Relaxed structures: Na3TeH

In Na3TeH, a fraction x of the Te atoms was replaced by Se. Every composition used one cell of 10 atoms with 2 of these sites, and the atoms and the lattice relaxed.

Na3TeH (Pm-3m), relaxed in PBEsol (VASP):
{"group": "Pm-3m", "cell": {"a": 4.706}, "sites": [["H", "1b", 0.5, 0.5, 0.5], ["Na", "3c", 0, 0.5, 0.5], ["Te", "1a", 0, 0, 0]]}

Na3TeH (Pm-3m), relaxed in rVV10 (Quantum ESPRESSO):
{"group": "Pm-3m", "cell": {"a": 4.742}, "sites": [["H", "1b", 0.5, 0.5, 0.5], ["Na", "3c", 0, 0.5, 0.5], ["Te", "1a", 0, 0, 0]]}

Na3TeH (Pm-3m), relaxed in OFR2 (VASP):
{"group": "Pm-3m", "cell": {"a": 4.645}, "sites": [["H", "1b", 0.5, 0.5, 0.5], ["Na", "3c", 0, 0.5, 0.5], ["Te", "1a", 0, 0, 0]]}

Na3TeH (Pm-3m), relaxed in r2SCANh (VASP):
{"group": "Pm-3m", "cell": {"a": 4.701}, "sites": [["H", "1b", 0.5, 0.5, 0.5], ["Na", "3c", 0, 0.5, 0.5], ["Te", "1a", 0, 0, 0]]}

Na3TeH (Pm-3m), relaxed in HSE06 (VASP):
{"group": "Pm-3m", "cell": {"a": 4.728}, "sites": [["H", "1b", 0.5, 0.5, 0.5], ["Na", "3c", 0, 0.5, 0.5], ["Te", "1a", 0, 0, 0]]}

Na3TeH (Pm-3m), relaxed in PBEsol+D3(BJ) (SIESTA):
{"group": "Pm-3m", "cell": {"a": 4.599}, "sites": [["H", "1b", 0.5, 0.5, 0.5], ["Na", "3c", 0, 0.5, 0.5], ["Te", "1a", 0, 0, 0]]}

Na6TeSeH2 (Fm-3m), relaxed in rVV10 (Quantum ESPRESSO):
{"group": "Fm-3m", "cell": {"a": 9.28}, "sites": [["H", "8c", 0.25, 0.25, 0.25], ["Na", "24d", 0, 0.25, 0.25], ["Se", "4a", 0, 0, 0], ["Te", "4b", 0, 0, 0.5]]}

Na6TeSeH2 (Fm-3m), relaxed in r2SCAN (GPAW):
{"group": "Fm-3m", "cell": {"a": 9.231}, "sites": [["H", "8c", 0.25, 0.25, 0.25], ["Na", "24d", 0, 0.25, 0.25], ["Se", "4a", 0, 0, 0], ["Te", "4b", 0, 0, 0.5]]}

Na6TeSeH2 (Fm-3m), relaxed in OFR2 (VASP):
{"group": "Fm-3m", "cell": {"a": 9.083}, "sites": [["H", "8c", 0.25, 0.25, 0.25], ["Na", "24d", 0, 0.25, 0.25], ["Se", "4a", 0, 0, 0], ["Te", "4b", 0, 0, 0.5]]}

Na6TeSeH2 (Fm-3m), relaxed in r2SCANh (VASP):
{"group": "Fm-3m", "cell": {"a": 9.199}, "sites": [["H", "8c", 0.25, 0.25, 0.25], ["Na", "24d", 0, 0.25, 0.25], ["Se", "4a", 0, 0, 0], ["Te", "4b", 0, 0, 0.5]]}

Na6TeSeH2 (Fm-3m), relaxed in HSE06 (VASP):
{"group": "Fm-3m", "cell": {"a": 9.255}, "sites": [["H", "8c", 0.25, 0.25, 0.25], ["Na", "24d", 0, 0.25, 0.25], ["Se", "4a", 0, 0, 0], ["Te", "4b", 0, 0, 0.5]]}

Na6TeSeH2 (Fm-3m), relaxed in PBEsol+D3(BJ) (SIESTA):
{"group": "Fm-3m", "cell": {"a": 9.011}, "sites": [["H", "8c", 0.25, 0.25, 0.25], ["Na", "24d", 0, 0.25, 0.25], ["Se", "4a", 0, 0, 0], ["Te", "4b", 0, 0, 0.5]]}

Na3SeH (Pm-3m), relaxed in PBEsol (VASP):
{"group": "Pm-3m", "cell": {"a": 4.499}, "sites": [["H", "1b", 0.5, 0.5, 0.5], ["Na", "3c", 0, 0.5, 0.5], ["Se", "1a", 0, 0, 0]]}

Na3SeH (Pm-3m), relaxed in rVV10 (Quantum ESPRESSO):
{"group": "Pm-3m", "cell": {"a": 4.525}, "sites": [["H", "1b", 0.5, 0.5, 0.5], ["Na", "3c", 0, 0.5, 0.5], ["Se", "1a", 0, 0, 0]]}

Na3SeH (Pm-3m), relaxed in OFR2 (VASP):
{"group": "Pm-3m", "cell": {"a": 4.456}, "sites": [["H", "1b", 0.5, 0.5, 0.5], ["Na", "3c", 0, 0.5, 0.5], ["Se", "1a", 0, 0, 0]]}

Na3SeH (Pm-3m), relaxed in PBEsol+D3(BJ) (SIESTA):
{"group": "Pm-3m", "cell": {"a": 4.396}, "sites": [["H", "1b", 0.5, 0.5, 0.5], ["Na", "3c", 0, 0.5, 0.5], ["Se", "1a", 0, 0, 0]]}
